Computed properties of V2MoRu3Si3 (Amm2)

V2MoRu3Si3 was built from Zr2MoRu3Si3 (Amm2; itself made from ZrRuSi by substitution) by replacing Zr by Ta, then replacing Ta by V.

Method
We optimised the atoms and lattice with plane-wave r2SCAN in VASP, keeping the symmetry. We then ran PBE (GPAW) on the result. For comparison we relaxed it with PBEsol (VASP) and the machine-learned potential PET-OMAD-S.

Computing times, on virtual CPUs of a shared server
Method | k-points | One run
r2SCAN (VASP) | 8×6×6 | not given
PBEsol (VASP) | 8×6×6 | not given
PBE (GPAW) | 8×6×6 | 2.1 min on 8 CPUs
r2SCAN+rVV10 (VASP) | 8×6×6 | not given
PET-OMAD-S | n/a | under 1 s on 1 CPU
One run is the wall time to compute the 9-atom cell from scratch, at fixed geometry with those k-points, plus any analysis of its bands, orbitals and charges, which differs between methods.

A machine-learned potential finds that this structure, once disturbed, distorts and gains at least 54 meV per atom. The density of states is a broadened average over interpolated bands, and can be 20% or more from the value at the Fermi level itself.

Structure
The crystal is orthorhombic, Amm2 (No. 38), with a = 3.644 Å, b = 10.718 Å, c = 6.294 Å. Its sites are Si 2b (1/2, 0, 0.997), 4d (0, 0.1666, 0.500); V 4e (1/2, 0.2093, 0.214); Mo 2b (1/2, 0, 0.583); Ru 4d (0, 0.3720, 0.374), 2a (0, 0, 0.245).

Properties
Property | Method and value
Formation energy (eV/atom) | r2SCAN gives −0.451, PBEsol gives −0.457, PET-OMAD-S gives −0.485
Volume per atom (Å³) | r2SCAN gives 13.65, PBEsol gives 13.48, PET-OMAD-S gives 13.44
Bulk modulus (GPa) | PET-OMAD-S gives 233
Density of states at E_F (states/eV per atom) | r2SCAN gives 0.91, PBEsol gives 0.99, PBE gives 1.00

It has no band gap in r2SCAN, and the states at the Fermi level are mainly V d and Ru d. Local-orbital BLYP in the program SIESTA disagrees on the formation energy, giving −0.275 eV/atom.

Stability
At 0 K, PET-OMAD-S finds it unstable, with imaginary vibration in a supercell of 72 atoms (down to 68i cm⁻¹).